Orthorhombic In2GaBSb4 from first principles

In2GaBSb4 was derived from In2GaBAs4 (Pmm2; itself made from GaAs by substitution) by replacing As by Sb.

r2SCAN: meta-GGA DFT (our DFT code), gave the structure
PBEsol: plane-wave DFT (VASP), relaxed for itself
PET-OMAD-S: machine-learned potential, relaxed for itself

Computing times, on virtual CPUs of a shared AMD EPYC server
Method | k-points | One run
r2SCAN (our DFT code) | 9×4×6 | 3.5 min on 1 CPU
PBEsol (VASP) | 9×4×6 | not given
HSE06 (VASP) | 8×4×6 | not given
PET-OMAD-S | n/a | under 1 s on 1 CPU
One run is the wall time to compute the 8-atom cell from scratch, at fixed geometry with those k-points, plus any analysis of its bands, orbitals and charges, which differs between methods. HSE06 (VASP) takes its exact exchange from every second k-point along each axis.

The hardness isn't simulated, but is estimated as 0.151 times the shear modulus, by Teter's empirical rule. In tests on known covalent crystals, that was typically within 20% of the measured hardness, and at times 50% off. It leaves out the hardening of real samples by alloying, dopants and other defects. The density of states is a broadened average over interpolated bands, and can be 20% or more from the value at the Fermi level itself.

Property | r2SCAN | PBEsol | PET-OMAD-S
Formation energy (eV/atom) | 0.046 | 0.157 | 0.141
Volume per atom (Å³) | 28.86 | 28.38 | 28.23
Bulk modulus (GPa) | n/a | 53 | 52
Vickers hardness estimate (GPa) | n/a | 4.0 | 3.6
Density of states at E_F (states/eV per atom) | 0.03 | 0.07 | n/a
Shear modulus (GPa) | n/a | 27 | 24

It has no band gap in r2SCAN.

At 0 K, PBEsol finds no imaginary vibration at the zone centre. In r2SCAN it is unstable against its elements.

The crystal is orthorhombic (Pmm2). Its primitive cell in POSCAR format:
In2GaBSb4
1.0
4.2896 0 0
0 8.6065 0
0 0 6.254
B Ga Sb In
1 1 4 2
Direct
0 0 0.011
0 0.5 0.9935
0.5 0 0.8162
0 0.7746 0.2154
0.5 0.5 0.7465
0 0.2254 0.2154
0.5 0.7692 0.501
0.5 0.2308 0.501